Relaxed structures: SrZn2GaSi

In SrZn2GaSi, every Sr atom was replaced by Ca, Ba or Eu. Each began in the structure of SrZn2GaSi, and the atoms and the lattice relaxed within its symmetry.

SrZn2GaSi (I4mm), relaxed in PBEsol (our DFT code):
{"group": "I4mm", "cell": {"a": 4.225, "c": 10.599}, "sites": [["Ga", "2a", 0, 0, 0.6172], ["Si", "2a", 0, 0, 0.3844], ["Sr", "2a", 0, 0, 0.9999], ["Zn", "4b", 0, 0.5, 0.253]]}

SrZn2GaSi (I4mm), relaxed in PBEsol+D3(BJ)+U (VASP):
{"group": "I4mm", "cell": {"a": 4.163, "c": 10.478}, "sites": [["Ga", "2a", 0, 0, 0.6167], ["Si", "2a", 0, 0, 0.3848], ["Sr", "2a", 0, 0, 0.9999], ["Zn", "4b", 0, 0.5, 0.2531]]}

SrZn2GaSi (I4mm), relaxed in TM (VASP):
{"group": "I4mm", "cell": {"a": 4.214, "c": 10.601}, "sites": [["Ga", "2a", 0, 0, 0.617], ["Si", "2a", 0, 0, 0.3846], ["Sr", "2a", 0, 0, 0.9995], ["Zn", "4b", 0, 0.5, 0.2532]]}

SrZn2GaSi (I4mm), relaxed in HISS (our DFT code):
{"group": "I4mm", "cell": {"a": 4.266, "c": 10.775}, "sites": [["Ga", "2a", 0, 0, 0.6157], ["Si", "2a", 0, 0, 0.3859], ["Sr", "2a", 0, 0, 0.9997], ["Zn", "4b", 0, 0.5, 0.2531]]}

SrZn2GaSi (I4mm), relaxed in LDA (SIESTA):
{"group": "I4mm", "cell": {"a": 4.158, "c": 10.527}, "sites": [["Ga", "2a", 0, 0, 0.6164], ["Si", "2a", 0, 0, 0.3845], ["Sr", "2a", 0, 0, 0.0007], ["Zn", "4b", 0, 0.5, 0.253]]}

CaZn2GaSi (I4mm), relaxed in PBEsol+D3(BJ)+U (VASP):
{"group": "I4mm", "cell": {"a": 4.032, "c": 10.488}, "sites": [["Ca", "2a", 0, 0, 0.9986], ["Ga", "2a", 0, 0, 0.6135], ["Si", "2a", 0, 0, 0.3885], ["Zn", "4b", 0, 0.5, 0.2535]]}

CaZn2GaSi (I4mm), relaxed in r2SCAN (our DFT code):
{"group": "I4mm", "cell": {"a": 4.131, "c": 10.658}, "sites": [["Ca", "2a", 0, 0, 0.9994], ["Ga", "2a", 0, 0, 0.614], ["Si", "2a", 0, 0, 0.388], ["Zn", "4b", 0, 0.5, 0.2531]]}

CaZn2GaSi (I4mm), relaxed in TM (VASP):
{"group": "I4mm", "cell": {"a": 4.081, "c": 10.623}, "sites": [["Ca", "2a", 0, 0, 0.9972], ["Ga", "2a", 0, 0, 0.6135], ["Si", "2a", 0, 0, 0.3882], ["Zn", "4b", 0, 0.5, 0.2544]]}

CaZn2GaSi (I4mm), relaxed in HSE06 (our DFT code):
{"group": "I4mm", "cell": {"a": 4.159, "c": 10.812}, "sites": [["Ca", "2a", 0, 0, 0.9984], ["Ga", "2a", 0, 0, 0.6131], ["Si", "2a", 0, 0, 0.389], ["Zn", "4b", 0, 0.5, 0.2535]]}

CaZn2GaSi (I4mm), relaxed in LDA (SIESTA):
{"group": "I4mm", "cell": {"a": 4.026, "c": 10.5}, "sites": [["Ca", "2a", 0, 0, 0], ["Ga", "2a", 0, 0, 0.6131], ["Si", "2a", 0, 0, 0.388], ["Zn", "4b", 0, 0.5, 0.2532]]}

BaZn2GaSi (I4mm), relaxed in PBEsol (our DFT code):
{"group": "I4mm", "cell": {"a": 4.392, "c": 10.543}, "sites": [["Ba", "2a", 0, 0, 0.001], ["Ga", "2a", 0, 0, 0.6212], ["Si", "2a", 0, 0, 0.3798], ["Zn", "4b", 0, 0.5, 0.2528]]}

BaZn2GaSi (I4mm), relaxed in PBEsol+D3(BJ)+U (VASP):
{"group": "I4mm", "cell": {"a": 4.327, "c": 10.408}, "sites": [["Ba", "2a", 0, 0, 0.0009], ["Ga", "2a", 0, 0, 0.6207], ["Si", "2a", 0, 0, 0.3803], ["Zn", "4b", 0, 0.5, 0.2528]]}

BaZn2GaSi (I4mm), relaxed in r2SCAN (our DFT code):
{"group": "I4mm", "cell": {"a": 4.442, "c": 10.682}, "sites": [["Ba", "2a", 0, 0, 0.0016], ["Ga", "2a", 0, 0, 0.6211], ["Si", "2a", 0, 0, 0.3799], ["Zn", "4b", 0, 0.5, 0.2525]]}

BaZn2GaSi (I4mm), relaxed in HSE06 (our DFT code):
{"group": "I4mm", "cell": {"a": 4.45, "c": 10.818}, "sites": [["Ba", "2a", 0, 0, 0.0007], ["Ga", "2a", 0, 0, 0.6187], ["Si", "2a", 0, 0, 0.382], ["Zn", "4b", 0, 0.5, 0.2531]]}

EuZn2GaSi (I4mm), spin-polarized, relaxed in PBEsol+D3(BJ)+U (VASP):
{"group": "I4mm", "cell": {"a": 4.099, "c": 10.447}, "sites": [["Eu", "2a", 0, 0, 0.9985], ["Ga", "2a", 0, 0, 0.6159], ["Si", "2a", 0, 0, 0.3866], ["Zn", "4b", 0, 0.5, 0.2533]]}

EuZn2GaSi (I4mm), spin-polarized, relaxed in r2SCAN (our DFT code):
{"group": "I4mm", "cell": {"a": 4.189, "c": 10.574}, "sites": [["Eu", "2a", 0, 0, 0.9991], ["Ga", "2a", 0, 0, 0.6166], ["Si", "2a", 0, 0, 0.3864], ["Zn", "4b", 0, 0.5, 0.2528]]}

EuZn2GaSi (I4mm), spin-polarized, relaxed in TM (VASP):
{"group": "I4mm", "cell": {"a": 4.114, "c": 10.5}, "sites": [["Eu", "2a", 0, 0, 0.9969], ["Ga", "2a", 0, 0, 0.6159], ["Si", "2a", 0, 0, 0.3873], ["Zn", "4b", 0, 0.5, 0.2538]]}

EuZn2GaSi (I4mm), spin-polarized, relaxed in HISS (our DFT code):
{"group": "I4mm", "cell": {"a": 4.222, "c": 10.716}, "sites": [["Eu", "2a", 0, 0, 0.9986], ["Ga", "2a", 0, 0, 0.6152], ["Si", "2a", 0, 0, 0.3867], ["Zn", "4b", 0, 0.5, 0.2535]]}

EuZn2GaSi (I4mm), spin-polarized, relaxed in HSE06 (our DFT code):
{"group": "I4mm", "cell": {"a": 4.237, "c": 10.765}, "sites": [["Eu", "2a", 0, 0, 0.9985], ["Ga", "2a", 0, 0, 0.6154], ["Si", "2a", 0, 0, 0.387], ["Zn", "4b", 0, 0.5, 0.2534]]}

CaZn2GaSi (I4mm), held on the lattice of SrZn2GaSi, relaxed in PBEsol (our DFT code):
{"group": "I4mm", "cell": {"a": 4.225, "c": 10.599}, "sites": [["Ca", "2a", 0, 0, 0.9993], ["Ga", "2a", 0, 0, 0.6154], ["Si", "2a", 0, 0, 0.3865], ["Zn", "4b", 0, 0.5, 0.2532]]}

CaZn2GaSi (I4mm), held on the lattice of SrZn2GaSi, relaxed in PBEsol+D3(BJ)+U (VASP):
{"group": "I4mm", "cell": {"a": 4.163, "c": 10.477}, "sites": [["Ca", "2a", 0, 0, 0.9993], ["Ga", "2a", 0, 0, 0.6149], ["Si", "2a", 0, 0, 0.3869], ["Zn", "4b", 0, 0.5, 0.2532]]}

CaZn2GaSi (I4mm), held on the lattice of SrZn2GaSi, relaxed in r2SCAN (our DFT code):
{"group": "I4mm", "cell": {"a": 4.269, "c": 10.668}, "sites": [["Ca", "2a", 0, 0, 0.0001], ["Ga", "2a", 0, 0, 0.6152], ["Si", "2a", 0, 0, 0.3866], ["Zn", "4b", 0, 0.5, 0.2528]]}

CaZn2GaSi (I4mm), held on the lattice of SrZn2GaSi, relaxed in TM (VASP):
{"group": "I4mm", "cell": {"a": 4.214, "c": 10.599}, "sites": [["Ca", "2a", 0, 0, 0.9979], ["Ga", "2a", 0, 0, 0.6159], ["Si", "2a", 0, 0, 0.387], ["Zn", "4b", 0, 0.5, 0.2534]]}

CaZn2GaSi (I4mm), held on the lattice of SrZn2GaSi, relaxed in HSE06 (our DFT code):
{"group": "I4mm", "cell": {"a": 4.286, "c": 10.825}, "sites": [["Ca", "2a", 0, 0, 0.9992], ["Ga", "2a", 0, 0, 0.6141], ["Si", "2a", 0, 0, 0.3879], ["Zn", "4b", 0, 0.5, 0.2532]]}
